Relaxed structures: Bi3PS3

Films of Bi3PS3 with (010) faces were cut to different thicknesses. Each has the bulk's composition, and bare surfaces. Indices refer to the conventional cell of the ordered crystal (P21/m). The in-plane lattice was held at the bulk's, and all atoms relaxed.

The (010) surface of Bi3PS3 (P21/m), 4.1 Å film, relaxed in PBEsol:
14
Lattice="11.2772 0.0061 0 -1.3889 7.8526 0 0 0 15.0354" pbc="T T F"
S 9.278 3.649 6.365
S 8.596 7.637 6.4
Bi 6.673 3.267 6.51
Bi 6.014 7.131 6.49
S 3.68 2.659 6.82
P 2.827 6.6 6.81
Bi 0.011 6.076 7.032
Bi 9.877 1.783 8.004
P 7.061 1.258 8.225
S 6.208 5.199 8.216
Bi 3.874 0.728 8.546
Bi 3.215 4.592 8.525
S 1.292 0.222 8.635
S 0.611 4.21 8.671

The (010) surface of Bi3PS3 (P21/m), 6.1 Å film, relaxed in PBEsol:
21
Lattice="11.2772 0.0061 0 -1.3889 7.8526 0 0 0 17.0707" pbc="T T F"
Bi 6.583 3.202 6.525
P 2.92 6.594 6.523
Bi 5.978 7.194 6.539
S 9.097 3.6 6.597
S 8.378 7.597 6.621
S 3.837 2.639 6.67
Bi 0.312 6.122 6.671
S 1.322 0.094 8.535
Bi 4.076 0.705 8.535
P 6.956 1.29 8.535
Bi 9.727 1.879 8.535
S 0.527 4.293 8.535
Bi 3.332 4.654 8.535
S 6.098 5.184 8.535
S 3.837 2.639 10.401
Bi 0.312 6.122 10.4
S 8.378 7.597 10.45
Bi 6.583 3.202 10.546
S 9.097 3.6 10.474
P 2.92 6.594 10.548
Bi 5.978 7.194 10.532

The (010) surface of Bi3PS3 (P21/m), 8.1 Å film, relaxed in PBEsol:
28
Lattice="11.2772 0.0061 0 -1.3889 7.8526 0 0 0 19.1061" pbc="T T F"
S 9.386 3.707 6.395
Bi 6.24 7.169 6.438
S 8.731 7.669 6.39
Bi 6.845 3.321 6.466
P 2.912 6.583 6.599
S 3.811 2.692 6.727
Bi 0.111 6.09 6.925
P 7.202 1.298 8.186
Bi 9.982 1.826 8.172
S 6.315 5.235 8.207
Bi 4.051 0.685 8.392
Bi 3.351 4.67 8.406
S 1.441 0.162 8.661
S 0.709 4.282 8.677
S 9.179 3.577 10.429
S 8.447 7.697 10.445
Bi 6.537 3.188 10.7
Bi 5.837 7.174 10.714
S 3.574 2.624 10.899
Bi -0.094 6.033 10.934
P 2.686 6.561 10.92
Bi 9.778 1.768 12.181
S 6.077 5.167 12.379
P 6.977 1.276 12.508
Bi 3.043 4.538 12.64
S 1.157 0.19 12.716
Bi 3.648 0.69 12.668
S 0.503 4.151 12.711

The (010) surface of Bi3PS3 (P21/m), 10.2 Å film, relaxed in PBEsol:
35
Lattice="11.2772 0.0061 0 -1.3889 7.8526 0 0 0 21.1415" pbc="T T F"
P 2.873 6.577 6.525
S 8.426 7.584 6.543
S 3.871 2.707 6.631
Bi 6.646 3.305 6.559
S 9.188 3.646 6.59
Bi 5.988 7.112 6.564
Bi 0.14 6.077 6.772
Bi 4.022 0.705 8.383
P 6.984 1.284 8.398
Bi 9.807 1.786 8.411
Bi 3.27 4.668 8.435
S 1.322 0.168 8.488
S 0.582 4.238 8.535
S 6.141 5.194 8.468
S 3.884 2.686 10.571
Bi 6.587 3.15 10.571
S 9.19 3.491 10.571
Bi 0.144 6.108 10.571
P 2.917 6.593 10.571
Bi 5.866 7.213 10.571
S 8.359 7.661 10.571
S 0.582 4.238 12.606
S 1.322 0.168 12.654
P 6.984 1.284 12.743
Bi 9.807 1.786 12.731
Bi 3.27 4.668 12.707
S 6.141 5.194 12.673
Bi 4.022 0.705 12.759
Bi 0.14 6.077 14.369
S 3.871 2.707 14.511
Bi 6.646 3.305 14.583
S 9.188 3.646 14.551
P 2.873 6.577 14.617
Bi 5.988 7.112 14.577
S 8.426 7.584 14.598
